Relaxed structures: HfO2

Films of HfO2 with (100) faces were cut to different thicknesses. Each has the bulk's composition, and bare surfaces. The in-plane lattice was held at the bulk's, and all atoms relaxed.

The (100) surface of HfO2 (Pca21), 5.2 Å film, relaxed in PBEsol (VASP):
12
Lattice="4.998 0 0 0 5.0211 0 0 0 18.0479" pbc="T T F"
O 2.499 0.23 6.786
O 0 2.739 6.786
Hf 1.249 1.485 7.708
Hf 3.748 3.995 7.706
O 0 0.228 8.598
O 2.499 2.741 8.598
O 2.499 0.23 9.45
O 0 2.739 9.45
Hf 3.748 1.485 10.342
Hf 1.249 3.995 10.34
O 0 0.229 11.262
O 2.499 2.74 11.262

The (100) surface of HfO2 (Pca21), 7.8 Å film, relaxed in PBEsol (VASP):
18
Lattice="4.998 0 0 0 5.0211 0 0 0 20.6503" pbc="T T F"
O 2.467 0.105 6.682
O 0.034 2.863 6.684
Hf 1.251 1.484 7.437
Hf 3.749 3.995 7.733
O 4.9 0.489 8.444
O 2.597 2.48 8.445
O 4.92 3.023 9.429
O 2.576 4.969 9.428
Hf 3.748 1.485 10.066
Hf 1.25 3.995 10.584
O 0.078 0.512 11.221
O 2.422 2.458 11.222
O 0.098 3 12.206
O 2.401 4.991 12.205
Hf 1.249 1.484 12.918
Hf 3.747 3.994 13.213
O 4.964 0.352 13.967
O 2.531 2.616 13.968

The (100) surface of HfO2 (Pca21), 10.4 Å film, relaxed in PBEsol (VASP):
24
Lattice="4.998 0 0 0 5.0211 0 0 0 23.2527" pbc="T T F"
O 2.465 0.093 6.571
O 0.035 2.875 6.572
Hf 1.25 1.483 7.305
Hf 3.749 3.995 7.632
O 4.893 0.509 8.318
O 2.604 2.46 8.318
O 4.912 3.05 9.339
O 2.583 4.942 9.337
Hf 3.748 1.485 9.929
Hf 1.249 3.995 10.522
O 0.109 0.576 11.101
O 2.39 2.395 11.101
O 0.109 3.086 12.152
O 2.39 4.905 12.151
Hf 1.249 1.485 12.731
Hf 3.748 3.995 13.323
O 4.912 0.539 13.914
O 2.583 2.431 13.916
O 4.893 3.02 14.935
O 2.604 4.971 14.935
Hf 3.749 1.484 15.621
Hf 1.25 3.994 15.948
O 0.035 0.364 16.681
O 2.465 2.604 16.682
